Relaxed structures: Sr5Pb3F

One point defect at a time was put into Sr5Pb3F: Sr vacancy (4-fold site); Pb vacancy (9-fold site); F interstitial. The perfect cell has 36 atoms. Its lattice was held, and the atoms relaxed.

A neutral Sr vacancy (4-fold site) in Sr5Pb3F (Fmmm), 36-atom cell, relaxed in r2SCAN:
{"group": "C2/m", "cell": {"a": 12.34, "b": 15.95, "c": 12.34, "beta": 90.0}, "sites": [["F", "8j", 0.2496, 0.2499, 0.2468], ["Pb", "4g", 0, 0.2629, 0], ["Pb", "4h", 0, 0.2507, 0.5], ["Pb", "4i", 0.1212, 0, 0.25], ["Pb", "4i", 0.1275, 0.5, 0.7508], ["Pb", "4i", 0.2481, 0, 0.8764], ["Pb", "4i", 0.2484, 0, 0.6258], ["Sr", "2b", 0, 0.5, 0], ["Sr", "2c", 0, 0, 0.5], ["Sr", "2d", 0, 0.5, 0.5], ["Sr", "8j", 0.089, 0.1517, 0.7597], ["Sr", "8j", 0.091, 0.3478, 0.2508], ["Sr", "8j", 0.2391, 0.1495, 0.0877], ["Sr", "8j", 0.2499, 0.346, 0.5926]]}

A neutral Sr vacancy (4-fold site) in Sr5Pb3F (Fmmm), 36-atom cell, relaxed in PBEsol:
{"group": "C2/m", "cell": {"a": 12.214, "b": 15.772, "c": 12.214, "beta": 90.0}, "sites": [["F", "8j", 0.2495, 0.2498, 0.2471], ["Pb", "4g", 0, 0.2638, 0], ["Pb", "4h", 0, 0.2509, 0.5], ["Pb", "4i", 0.1194, 0, 0.2486], ["Pb", "4i", 0.1272, 0.5, 0.7512], ["Pb", "4i", 0.2465, 0, 0.878], ["Pb", "4i", 0.2479, 0, 0.6252], ["Sr", "2b", 0, 0.5, 0], ["Sr", "2c", 0, 0, 0.5], ["Sr", "2d", 0, 0.5, 0.5], ["Sr", "8j", 0.0889, 0.1527, 0.7591], ["Sr", "8j", 0.0912, 0.348, 0.251], ["Sr", "8j", 0.2389, 0.1501, 0.0877], ["Sr", "8j", 0.2497, 0.154, 0.4077]]}

A neutral Pb vacancy (9-fold site) in Sr5Pb3F (Fmmm), 36-atom cell, relaxed in r2SCAN:
{"group": "Amm2", "cell": {"a": 12.34, "b": 15.95, "c": 12.34}, "sites": [["F", "4d", 0, 0.2496, 0.2514], ["F", "4e", 0.5, 0.248, 0.7467], ["Pb", "2a", 0, 0, 0.119], ["Pb", "2a", 0, 0, 0.3783], ["Pb", "2b", 0.5, 0, 0.8544], ["Pb", "4c", 0.1286, 0, 0.7541], ["Pb", "4c", 0.3739, 0, 0.2535], ["Pb", "8f", 0.2545, 0.2439, 0.5025], ["Sr", "4c", 0.2455, 0, 0.4998], ["Sr", "4c", 0.2551, 0, 0.9996], ["Sr", "4d", 0, 0.1496, 0.5935], ["Sr", "4d", 0, 0.1521, 0.9121], ["Sr", "4e", 0.5, 0.151, 0.0867], ["Sr", "4e", 0.5, 0.1557, 0.4009], ["Sr", "8f", 0.1573, 0.1492, 0.2495], ["Sr", "8f", 0.3374, 0.1531, 0.7552]]}

A neutral Pb vacancy (9-fold site) in Sr5Pb3F (Fmmm), 36-atom cell, relaxed in PBEsol:
{"group": "Amm2", "cell": {"a": 12.214, "b": 15.772, "c": 12.214}, "sites": [["F", "4d", 0, 0.2495, 0.2513], ["F", "4e", 0.5, 0.2481, 0.7465], ["Pb", "2a", 0, 0, 0.1187], ["Pb", "2a", 0, 0, 0.379], ["Pb", "2b", 0.5, 0, 0.8545], ["Pb", "4c", 0.1289, 0, 0.7542], ["Pb", "4c", 0.373, 0, 0.2532], ["Pb", "8f", 0.2538, 0.2443, 0.5022], ["Sr", "4c", 0.247, 0, 0.5006], ["Sr", "4c", 0.2552, 0, 0.9996], ["Sr", "4d", 0, 0.1499, 0.5933], ["Sr", "4d", 0, 0.1528, 0.9123], ["Sr", "4e", 0.5, 0.151, 0.0865], ["Sr", "4e", 0.5, 0.1555, 0.4016], ["Sr", "8f", 0.1577, 0.1496, 0.2496], ["Sr", "8f", 0.3372, 0.1536, 0.7549]]}

A neutral F interstitial in Sr5Pb3F (Fmmm), 36-atom cell, relaxed in r2SCAN:
37
Lattice="4.3629 4.3629 -7.9751 4.3629 4.3629 7.9751 8.7257 -8.7257 0" pbc="T T T"
Sr 8.714 0.043 -7.855
Sr 11.682 -1.382 -5.582
Sr 5.699 1.489 -5.5
Pb 8.642 -0.084 -4.091
Pb 13.044 -4.325 -4.001
F 4.295 0.067 -3.974
F 9.993 3.096 -3.059
Sr 5.722 -1.359 -2.473
Sr 14.447 -1.358 -2.475
Sr 11.614 1.474 -2.472
Sr 7.516 2.976 -2.488
Sr 10.068 -2.918 -2.448
Sr 2.925 1.438 -2.43
Pb 9.773 -5.41 -0.054
Sr 13.086 -4.331 -0.129
Pb 3.224 -1.079 -0.052
Pb 11.965 -1.078 -0.055
Pb 5.442 1.139 -0.052
Pb 14.167 1.124 -0.055
Pb 7.577 -3.214 -0.01
Pb 7.639 5.45 -0.012
Sr 8.683 0.012 0.121
Pb 9.811 3.278 0.244
Sr 2.843 1.52 2.274
Sr 10.107 -2.957 2.393
Sr 14.466 -1.378 2.385
Sr 11.722 1.367 2.409
Sr 5.66 -1.297 2.482
Sr 7.237 3.027 2.475
F 4.086 0.277 3.83
Pb 8.81 0.084 3.885
F 8.688 -4.325 3.955
Pb 13.051 -4.319 3.974
F 13.093 -0.004 3.967
Sr 11.644 -1.343 5.527
Sr 5.749 1.21 5.487
Sr 13.057 -4.36 7.846

A neutral F interstitial in Sr5Pb3F (Fmmm), 36-atom cell, relaxed in PBEsol:
37
Lattice="4.3183 4.3183 -7.886 4.3183 4.3183 7.886 8.6366 -8.6366 0" pbc="T T T"
Sr 8.624 0.04 -7.782
Sr 11.561 -1.367 -5.513
Sr 5.645 1.475 -5.435
Pb 12.913 -4.282 -3.956
Pb 8.555 -0.079 -4.046
F 4.251 0.067 -3.932
F 9.893 3.062 -3.018
Sr 5.664 -1.346 -2.456
Sr 7.427 2.948 -2.46
Sr 9.97 -2.887 -2.428
Sr 14.305 -1.35 -2.448
Sr 2.891 1.427 -2.409
Sr 11.501 1.454 -2.443
Pb 9.674 -5.356 -0.058
Sr 12.95 -4.286 -0.117
Pb 3.184 -1.075 -0.058
Pb 5.393 1.134 -0.058
Pb 7.49 -3.172 -0.013
Pb 11.838 -1.076 -0.05
Pb 14.031 1.116 -0.05
Pb 7.554 5.401 -0.011
Sr 8.597 0.013 0.104
Pb 9.719 3.236 0.247
Sr 2.811 1.508 2.25
Sr 10.003 -2.925 2.373
Sr 14.323 -1.368 2.364
Sr 5.603 -1.285 2.45
Sr 11.605 1.35 2.388
Sr 7.161 2.992 2.451
Pb 8.716 0.082 3.84
F 4.038 0.281 3.792
F 8.602 -4.284 3.914
Pb 12.918 -4.277 3.93
F 12.962 -0.007 3.926
Sr 5.688 1.209 5.426
Sr 11.524 -1.334 5.458
Sr 12.922 -4.313 7.769
